Relaxed structures: BaMgCuSe3

In BaMgCuSe3, one Se atom in 18 (4-fold site) was replaced by S or I. All runs used one cell of 36 atoms, in which the atoms and the lattice relaxed.

BaMgCuSe3 (Cmcm), relaxed in r2SCAN (VASP):
{"group": "Cmcm", "cell": {"a": 4.113, "b": 13.573, "c": 10.413}, "sites": [["Ba", "4c", 0, 0.2507, 0.25], ["Cu", "4c", 0, 0.4637, 0.75], ["Mg", "4a", 0, 0, 0], ["Se", "4c", 0, 0.0568, 0.75], ["Se", "8f", 0, 0.3681, 0.5544]]}

BaMgCuSe3 (Cmcm), relaxed in PBEsol (VASP):
{"group": "Cmcm", "cell": {"a": 4.087, "b": 13.205, "c": 10.345}, "sites": [["Ba", "4c", 0, 0.2499, 0.25], ["Cu", "4c", 0, 0.4628, 0.75], ["Mg", "4a", 0, 0, 0], ["Se", "4c", 0, 0.0572, 0.75], ["Se", "8f", 0, 0.3649, 0.5531]]}

S substituting for Se (4-fold site) in BaMgCuSe3 (Cmcm), 1 in 18, relaxed in r2SCAN (VASP):
{"group": "Amm2", "cell": {"a": 10.386, "b": 12.313, "c": 13.52}, "sites": [["Ba", "2a", 0, 0, 0.5862], ["Ba", "2b", 0.5, 0, 0.0827], ["Ba", "4d", 0, 0.1652, 0.0865], ["Ba", "4e", 0.5, 0.1663, 0.5823], ["Cu", "2a", 0, 0, 0.8698], ["Cu", "2b", 0.5, 0, 0.7971], ["Cu", "4d", 0, 0.1593, 0.3654], ["Cu", "4e", 0.5, 0.1662, 0.2969], ["Mg", "4c", 0.2424, 0, 0.3318], ["Mg", "8f", 0.2496, 0.1674, 0.8341], ["S", "2a", 0, 0, 0.2774], ["Se", "2b", 0.5, 0, 0.3885], ["Se", "4c", 0.1961, 0, 0.9658], ["Se", "4c", 0.3038, 0, 0.7015], ["Se", "4d", 0, 0.1681, 0.778], ["Se", "4e", 0.5, 0.167, 0.8899], ["Se", "8f", 0.194, 0.166, 0.4654], ["Se", "8f", 0.3036, 0.1664, 0.201]]}

S substituting for Se (4-fold site) in BaMgCuSe3 (Cmcm), 1 in 18, relaxed in PBEsol (VASP):
{"group": "Amm2", "cell": {"a": 10.314, "b": 12.225, "c": 13.164}, "sites": [["Ba", "2a", 0, 0, 0.5863], ["Ba", "2b", 0.5, 0, 0.0835], ["Ba", "4d", 0, 0.1651, 0.0861], ["Ba", "4e", 0.5, 0.1661, 0.5824], ["Cu", "2a", 0, 0, 0.8714], ["Cu", "2b", 0.5, 0, 0.7956], ["Cu", "4d", 0, 0.1589, 0.3669], ["Cu", "4e", 0.5, 0.1668, 0.2952], ["Mg", "4c", 0.2423, 0, 0.3317], ["Mg", "8f", 0.2498, 0.1674, 0.8341], ["S", "2a", 0, 0, 0.2769], ["Se", "2b", 0.5, 0, 0.388], ["Se", "4c", 0.1978, 0, 0.969], ["Se", "4c", 0.3024, 0, 0.6982], ["Se", "4d", 0, 0.1684, 0.7783], ["Se", "4e", 0.5, 0.1668, 0.8902], ["Se", "8f", 0.1955, 0.166, 0.4689], ["Se", "8f", 0.3022, 0.1667, 0.1976]]}

I substituting for Se (4-fold site) in BaMgCuSe3 (Cmcm), 1 in 18, relaxed in r2SCAN (VASP):
{"group": "Amm2", "cell": {"a": 10.411, "b": 12.341, "c": 13.885}, "sites": [["Ba", "2a", 0, 0, 0.5797], ["Ba", "2b", 0.5, 0, 0.084], ["Ba", "4d", 0, 0.1706, 0.0761], ["Ba", "4e", 0.5, 0.1688, 0.5854], ["Cu", "2a", 0, 0, 0.8635], ["Cu", "2b", 0.5, 0, 0.8001], ["Cu", "4d", 0, 0.189, 0.3764], ["Cu", "4e", 0.5, 0.1672, 0.3019], ["I", "2a", 0, 0, 0.2675], ["Mg", "4c", 0.2649, 0, 0.3386], ["Mg", "8f", 0.2507, 0.1658, 0.8319], ["Se", "2b", 0.5, 0, 0.4003], ["Se", "4c", 0.1924, 0, 0.9614], ["Se", "4c", 0.3074, 0, 0.7028], ["Se", "4d", 0, 0.1631, 0.7676], ["Se", "4e", 0.5, 0.1655, 0.8942], ["Se", "8f", 0.1963, 0.1656, 0.4619], ["Se", "8f", 0.3065, 0.1654, 0.2052]]}

I substituting for Se (4-fold site) in BaMgCuSe3 (Cmcm), 1 in 18, relaxed in PBEsol (VASP):
{"group": "Amm2", "cell": {"a": 10.325, "b": 12.24, "c": 13.538}, "sites": [["Ba", "2a", 0, 0, 0.5801], ["Ba", "2b", 0.5, 0, 0.0833], ["Ba", "4d", 0, 0.1705, 0.0754], ["Ba", "4e", 0.5, 0.1692, 0.5866], ["Cu", "2a", 0, 0, 0.8648], ["Cu", "2b", 0.5, 0, 0.7983], ["Cu", "4d", 0, 0.1856, 0.3766], ["Cu", "4e", 0.5, 0.1657, 0.3002], ["I", "2a", 0, 0, 0.2684], ["Mg", "4c", 0.2648, 0, 0.3385], ["Mg", "8f", 0.25, 0.1665, 0.8322], ["Se", "2b", 0.5, 0, 0.4018], ["Se", "4c", 0.1941, 0, 0.9645], ["Se", "4c", 0.3053, 0, 0.6998], ["Se", "4d", 0, 0.1638, 0.7674], ["Se", "4e", 0.5, 0.1662, 0.8935], ["Se", "8f", 0.1979, 0.1653, 0.4652], ["Se", "8f", 0.3045, 0.1645, 0.2021]]}
